Crystal record: TaNbMn2Ni4 (P4/nmm)

This crystal was built from TaMnPt2 (I4/mmm) by replacing Pt by Ni, then making a 2 + 2 superlattice of Ta and Nb (001) planes.

The geometry is from r2SCAN (VASP, 500 eV cutoff) under symmetry constraints. Values from PBEsol (VASP) and the machine-learned potential PET-OMat-S follow a separate relaxation.

Computing times, on virtual CPUs of a shared AMD EPYC server
Method | k-points | One run
r2SCAN (VASP) | 9×9×2 | not given
PBEsol (VASP) | 9×9×2 | not given
PET-OMat-S | n/a | under 1 s on 1 CPU
PBEsol+DMFT (w2dynamics) | 10×10×2 | 23 min on 16 CPUs
One run is the wall time to compute the 16-atom cell from scratch, at fixed geometry with those k-points, plus any analysis of its bands, orbitals and charges, which differs between methods. DMFT's k-points and times are for primitive cells, which can have fewer atoms, and one run covers its bands and all the iterations of its loop.

r2SCAN tends to overstate a metal's moments. The formation energy's elemental references include antiferromagnetic fcc Mn. Optical values are for the mean permittivity over polarisations, from direct transitions, broadened by 0.1 eV or more, and lack excitons, local fields and phonons. They have a k-mesh of their own (12×12×4), which can leave them a few per cent off. Free electrons have Gaussian fillings of 0.2 eV here, and an assumed damping of 0.1 eV. In tests on known metals, the reflectance of orange or red light was typically 5 points off, but up to 30 in coloured ones such as copper and gold. Bulk TaNbMn2Ni4 (2 + 2 superlattice) was computed with parallel spins. At its relaxed geometry under PBEsol, one antiparallel start ends within 15 meV per magnetic atom, so the true order is left open. That test may not hold for r2SCAN, which finds much larger moments.

{"space_group": "P4/nmm (No. 129, origin choice 1)", "abc_angstrom": [3.685, 3.685, 14.987], "angles": [90, 90, 90], "sites": [["Mn", "2c", 0.5, 0, 0.3743], ["Mn", "2c", 0, 0.5, 0.1244], ["Nb", "2c", 0, 0.5, 0.3751], ["Ta", "2c", 0.5, 0, 0.1251], ["Ni", "2b", 0, 0, 0.5], ["Ni", "2a", 0, 0, 0], ["Ni", "4f", 0, 0, 0.2488]]}

Property | Method and value
Formation energy (eV/atom) | r2SCAN gives −0.181, PBEsol gives −0.197, PET-OMat-S gives −0.180
Spin moment per atom (μB) | r2SCAN gives 0.70, PBEsol gives 0.54
Volume per atom (Å³) | r2SCAN gives 12.72, PBEsol gives 12.19, PET-OMat-S gives 12.72
Reflectance at 589 nm (%) | r2SCAN gives 54.5, PBEsol gives 60.3

It has no band gap in r2SCAN, and the states at the Fermi level are mainly Ni d and Mn d. Dynamical mean-field theory (PBEsol+DMFT in w2dynamics; U = 6 eV and J = 0.76 eV on Mn d; U = 3 eV and J = 0.48 eV on Nb d; U = 8.5 eV and J = 0.93 eV on Ni d) describes the paramagnet at 600 K. Such results depend on U and J. The paramagnet is a bad metal, in which d electrons of Mn scatter too strongly to form quasiparticles, so it has no mass enhancement. It has unscreened d moments of up to 2.2 μB.

At 0 K, PET-OMat-S finds no imaginary vibration in a supercell of 64 atoms.